Relaxed structures: AlBN2

Biaxial strain was applied to AlBN2 in the (11-20) plane. Positive strain is tensile. Indices refer to the conventional cell of the ordered crystal (R3m). On the cubic axes of the simpler crystal in which B and Al aren't told apart, (11-20) is of the type {110}. The atoms and the rest of the lattice relaxed, so that the only stress is the imposed one.

AlBN2 (R3m), -1% biaxial strain in the (11-20) plane, relaxed in PBEsol (Quantum ESPRESSO):
{"group": "Cm", "cell": {"a": 4.882, "b": 2.866, "c": 4.905, "beta": 109.38}, "sites": [["Al", "2a", 0.0012, 0, 0.9978], ["B", "2a", 0.0019, 0.5, 0.5126], ["N", "2a", 0.1125, 0.5, 0.8387], ["N", "2a", 0.1345, 0, 0.4008]]}

AlBN2 (R3m), -1% biaxial strain in the (11-20) plane, relaxed in PBE (GPAW):
{"group": "Cm", "cell": {"a": 4.919, "b": 2.889, "c": 4.931, "beta": 109.42}, "sites": [["Al", "2a", 0.0009, 0, 0.9973], ["B", "2a", 0.0018, 0.5, 0.5134], ["N", "2a", 0.1123, 0.5, 0.8386], ["N", "2a", 0.1349, 0, 0.4006]]}

AlBN2 (R3m), -2% biaxial strain in the (11-20) plane, relaxed in PBEsol (Quantum ESPRESSO):
{"group": "Cm", "cell": {"a": 4.833, "b": 2.886, "c": 4.856, "beta": 109.38}, "sites": [["Al", "2a", 0.0033, 0, 0.9975], ["B", "2a", 0.4996, 0, 0.512], ["N", "2a", 0.1124, 0.5, 0.8395], ["N", "2a", 0.1347, 0, 0.4011]]}

AlBN2 (R3m), -2% biaxial strain in the (11-20) plane, relaxed in PBE (GPAW):
{"group": "Cm", "cell": {"a": 4.869, "b": 2.91, "c": 4.881, "beta": 109.42}, "sites": [["Al", "2a", 0.003, 0, 0.9969], ["B", "2a", 0.4992, 0, 0.5128], ["N", "2a", 0.1122, 0.5, 0.8394], ["N", "2a", 0.1355, 0, 0.4008]]}

AlBN2 (R3m), -3% biaxial strain in the (11-20) plane, relaxed in PBEsol (Quantum ESPRESSO):
{"group": "Cm", "cell": {"a": 4.784, "b": 2.908, "c": 4.806, "beta": 109.38}, "sites": [["Al", "2a", 0.0058, 0, 0.9969], ["B", "2a", 0.4973, 0, 0.5114], ["N", "2a", 0.1125, 0.5, 0.8404], ["N", "2a", 0.1344, 0, 0.4013]]}

AlBN2 (R3m), -3% biaxial strain in the (11-20) plane, relaxed in PBE (GPAW):
{"group": "Cm", "cell": {"a": 4.82, "b": 2.933, "c": 4.831, "beta": 109.42}, "sites": [["Al", "2a", 0.0055, 0, 0.9964], ["B", "2a", 0.4968, 0, 0.5123], ["N", "2a", 0.1123, 0.5, 0.8403], ["N", "2a", 0.1354, 0, 0.4011]]}

AlBN2 (R3m), -3% biaxial strain in the (11-20) plane, other dimensions held, relaxed in PBEsol (Quantum ESPRESSO):
{"group": "Cm", "cell": {"a": 4.784, "b": 2.847, "c": 4.806, "beta": 109.38}, "sites": [["Al", "2a", 0.0035, 0, 0.9984], ["B", "2a", 0.4999, 0, 0.5108], ["N", "2a", 0.1126, 0.5, 0.8393], ["N", "2a", 0.1339, 0, 0.4016]]}

AlBN2 (R3m), -3% biaxial strain in the (11-20) plane, other dimensions held, relaxed in PBE (GPAW):
{"group": "Cm", "cell": {"a": 4.82, "b": 2.869, "c": 4.831, "beta": 109.42}, "sites": [["Al", "2a", 0.0032, 0, 0.9979], ["B", "2a", 0.4998, 0, 0.5115], ["N", "2a", 0.1124, 0.5, 0.8391], ["N", "2a", 0.1345, 0, 0.4014]]}
